Relaxed structures: HfSn2S5Se

Biaxial strain was applied to a sheet of HfSn2S5Se in its plane. Positive strain is tensile. Only the atoms relaxed in the strained cells.

A sheet of HfSn2S5Se, relaxed in r2SCAN (VASP):
9
Lattice="9.8085 -0.0002 0 -0.6909 3.6161 0 0 0 16.1431" pbc="T T F"
Se 7.062 3.223 6.513
S 4.136 0.79 6.658
S 0.661 2 6.769
Sn 6.287 1.201 8.055
Sn 2.798 2.409 8.126
Hf 0.038 0.007 8.256
S 4.938 2.817 9.532
S 2.146 0.41 9.625
S 8.403 1.605 9.593

A sheet of HfSn2S5Se, relaxed in PBEsol (GPAW):
9
Lattice="9.7229 -0.0018 0 -0.6854 3.5878 0 0 0 16.1431" pbc="T T F"
Se 7.034 3.203 6.505
S 4.096 0.783 6.624
S 0.628 1.979 6.774
Sn 6.231 1.19 8.031
Sn 2.768 2.388 8.105
Hf 0.039 0.007 8.302
S 4.894 2.794 9.519
S 2.15 0.411 9.638
S 8.31 1.588 9.628

A sheet of HfSn2S5Se, -1.5% biaxial strain in its plane, relaxed in r2SCAN (VASP):
9
Lattice="9.6611 -0.0002 0 -0.6805 3.5618 0 0 0 16.1431" pbc="T T F"
Se 6.958 3.175 6.487
S 4.074 0.778 6.643
S 0.65 1.97 6.745
Sn 6.198 1.184 8.053
Sn 2.756 2.372 8.132
Hf 0.033 0.006 8.25
S 2.112 0.403 9.649
S 8.274 1.581 9.618
S 4.867 2.776 9.551

A sheet of HfSn2S5Se, -1.5% biaxial strain in its plane, relaxed in PBEsol (GPAW):
9
Lattice="9.5774 -0.0017 0 -0.6751 3.5338 0 0 0 16.1431" pbc="T T F"
Se 6.933 3.156 6.477
S 4.034 0.771 6.607
S 0.616 1.949 6.751
Sn 6.143 1.174 8.027
Sn 2.726 2.352 8.11
Hf 0.034 0.006 8.299
S 4.826 2.753 9.536
S 2.116 0.404 9.665
S 8.181 1.563 9.656

A sheet of HfSn2S5Se, -0.75% biaxial strain in its plane, relaxed in r2SCAN (VASP):
9
Lattice="9.7346 -0.0002 0 -0.6857 3.5889 0 0 0 16.1431" pbc="T T F"
Se 7.01 3.199 6.5
S 4.105 0.784 6.651
S 0.656 1.985 6.757
Sn 6.242 1.193 8.054
Sn 2.777 2.39 8.128
Hf 0.036 0.007 8.253
S 4.902 2.797 9.542
S 2.129 0.407 9.637
S 8.338 1.593 9.605

A sheet of HfSn2S5Se, -0.75% biaxial strain in its plane, relaxed in PBEsol (GPAW):
9
Lattice="9.6503 -0.0017 0 -0.6803 3.5608 0 0 0 16.1431" pbc="T T F"
Se 6.984 3.18 6.491
S 4.065 0.777 6.615
S 0.622 1.964 6.763
Sn 6.187 1.182 8.029
Sn 2.747 2.37 8.107
Hf 0.036 0.007 8.301
S 4.86 2.774 9.528
S 8.246 1.575 9.642
S 2.133 0.408 9.651

A sheet of HfSn2S5Se, +0.75% biaxial strain in its plane, relaxed in r2SCAN (VASP):
9
Lattice="9.8817 -0.0002 0 -0.696 3.6432 0 0 0 16.1431" pbc="T T F"
Se 7.113 3.247 6.526
S 4.167 0.796 6.668
S 0.668 2.016 6.781
Sn 6.332 1.21 8.057
Sn 2.819 2.427 8.124
Hf 0.041 0.008 8.257
S 4.973 2.838 9.524
S 2.162 0.413 9.613
S 8.469 1.618 9.579

A sheet of HfSn2S5Se, +0.75% biaxial strain in its plane, relaxed in PBEsol (GPAW):
9
Lattice="9.7961 -0.0017 0 -0.6906 3.6146 0 0 0 16.1431" pbc="T T F"
Se 7.084 3.227 6.518
S 4.127 0.789 6.634
S 0.635 1.994 6.786
Sn 6.275 1.199 8.033
Sn 2.79 2.406 8.103
Hf 0.041 0.008 8.303
S 4.929 2.815 9.511
S 2.166 0.414 9.625
S 8.376 1.6 9.613

A sheet of HfSn2S5Se, +1.5% biaxial strain in its plane, relaxed in r2SCAN (VASP):
9
Lattice="9.9553 -0.0002 0 -0.7012 3.6703 0 0 0 16.1431" pbc="T T F"
Se 7.165 3.271 6.538
S 4.198 0.802 6.675
S 0.673 2.031 6.794
Sn 6.376 1.218 8.056
Sn 2.84 2.445 8.121
Hf 0.043 0.008 8.261
S 5.008 2.859 9.514
S 2.179 0.416 9.601
S 8.534 1.63 9.566

A sheet of HfSn2S5Se, +1.5% biaxial strain in its plane, relaxed in PBEsol (GPAW):
9
Lattice="9.8691 -0.0017 0 -0.6957 3.6415 0 0 0 16.1431" pbc="T T F"
Se 7.134 3.25 6.531
S 4.158 0.794 6.644
S 0.642 2.01 6.799
Sn 6.319 1.207 8.036
Sn 2.811 2.424 8.102
Hf 0.043 0.008 8.303
S 4.963 2.835 9.503
S 2.181 0.417 9.612
S 8.442 1.613 9.598
